Relaxed structures: B4AlP3As2

In B4AlP3As2, a fraction x of the P atoms was replaced by Sb. Every composition used one cell of 10 atoms with 3 of these sites, and the atoms and the lattice relaxed.

B4AlP3As2 (Imm2), relaxed in LDA (VASP):
{"group": "Imm2", "cell": {"a": 3.353, "b": 16.968, "c": 4.832}, "sites": [["Al", "2a", 0, 0, 0.0083], ["As", "4d", 0, 0.3018, 0.7337], ["B", "4d", 0, 0.2019, 0.9819], ["B", "4d", 0, 0.3968, 0.0104], ["P", "2b", 0, 0.5, 0.8227], ["P", "4d", 0, 0.112, 0.7336]]}

B4AlP3As2 (Imm2), relaxed in BEEF-vdW (VASP):
{"group": "Imm2", "cell": {"a": 3.403, "b": 17.183, "c": 4.898}, "sites": [["Al", "2a", 0, 0, 0.0105], ["As", "4d", 0, 0.3018, 0.7335], ["B", "4d", 0, 0.2012, 0.9802], ["B", "4d", 0, 0.3974, 0.0112], ["P", "2b", 0, 0.5, 0.8204], ["P", "4d", 0, 0.1111, 0.7346]]}

B4AlSbP2As2 (Imm2), relaxed in PBEsol (Quantum ESPRESSO):
{"group": "Imm2", "cell": {"a": 3.28, "b": 18.581, "c": 4.88}, "sites": [["Al", "2a", 0, 0, 0.9104], ["As", "4d", 0, 0.2963, 0.7409], ["B", "4d", 0, 0.2037, 0.9882], ["B", "4d", 0, 0.3799, 0.0191], ["P", "4d", 0, 0.1212, 0.7444], ["Sb", "2b", 0, 0.5, 0.8544]]}

B4AlSbP2As2 (Imm2), relaxed in LDA (VASP):
{"group": "Imm2", "cell": {"a": 3.262, "b": 18.5, "c": 4.851}, "sites": [["Al", "2a", 0, 0, 0.9097], ["As", "4d", 0, 0.2962, 0.741], ["B", "4d", 0, 0.2039, 0.9886], ["B", "4d", 0, 0.3796, 0.0188], ["P", "4d", 0, 0.1214, 0.7444], ["Sb", "2b", 0, 0.5, 0.8546]]}

B4AlSbP2As2 (Imm2), relaxed in BEEF-vdW (VASP):
{"group": "Imm2", "cell": {"a": 3.312, "b": 18.732, "c": 4.924}, "sites": [["Al", "2a", 0, 0, 0.09], ["As", "4d", 0, 0.2962, 0.2592], ["B", "4d", 0, 0.2032, 0.012], ["B", "4d", 0, 0.3795, 0.9794], ["P", "4d", 0, 0.121, 0.2557], ["Sb", "2b", 0, 0.5, 0.1475]]}

B4AlSb2PAs2 (Imm2), relaxed in PBEsol (Quantum ESPRESSO):
{"group": "Imm2", "cell": {"a": 3.595, "b": 17.905, "c": 5.136}, "sites": [["Al", "2a", 0, 0, 0.0351], ["As", "4d", 0, 0.3004, 0.7404], ["B", "4d", 0, 0.2116, 0.0087], ["B", "4d", 0, 0.3986, 0.9725], ["P", "2b", 0, 0.5, 0.8097], ["Sb", "4d", 0, 0.1135, 0.731]]}

B4AlSb2PAs2 (Imm2), relaxed in BEEF-vdW (VASP):
{"group": "Imm2", "cell": {"a": 3.642, "b": 18.095, "c": 5.198}, "sites": [["Al", "2a", 0, 0, 0.0378], ["As", "4d", 0, 0.3005, 0.7407], ["B", "4d", 0, 0.2114, 0.0075], ["B", "4d", 0, 0.3991, 0.9728], ["P", "2b", 0, 0.5, 0.8075], ["Sb", "4d", 0, 0.1128, 0.7313]]}

B4AlSb3As2 (Imm2), relaxed in r2SCAN (VASP):
{"group": "Imm2", "cell": {"a": 3.665, "b": 19.019, "c": 5.205}, "sites": [["Al", "2a", 0, 0, 0.9761], ["As", "4d", 0, 0.2957, 0.7459], ["B", "4d", 0, 0.2121, 0.0155], ["B", "4d", 0, 0.3849, 0.9818], ["Sb", "2b", 0, 0.5, 0.8138], ["Sb", "4d", 0, 0.1192, 0.7368]]}

B4AlSb3As2 (Imm2), relaxed in PBEsol (Quantum ESPRESSO):
{"group": "Imm2", "cell": {"a": 3.589, "b": 19.17, "c": 5.149}, "sites": [["Al", "2a", 0, 0, 0.9665], ["As", "4d", 0, 0.2953, 0.7449], ["B", "4d", 0, 0.2125, 0.0153], ["B", "4d", 0, 0.384, 0.979], ["Sb", "2b", 0, 0.5, 0.827], ["Sb", "4d", 0, 0.1205, 0.739]]}

B4AlSb3As2 (Imm2), relaxed in BEEF-vdW (VASP):
{"group": "Imm2", "cell": {"a": 3.688, "b": 19.204, "c": 5.242}, "sites": [["Al", "2a", 0, 0, 0.0245], ["As", "4d", 0, 0.2957, 0.2546], ["B", "4d", 0, 0.212, 0.9851], ["B", "4d", 0, 0.3847, 0.018], ["Sb", "2b", 0, 0.5, 0.1836], ["Sb", "4d", 0, 0.1193, 0.2632]]}
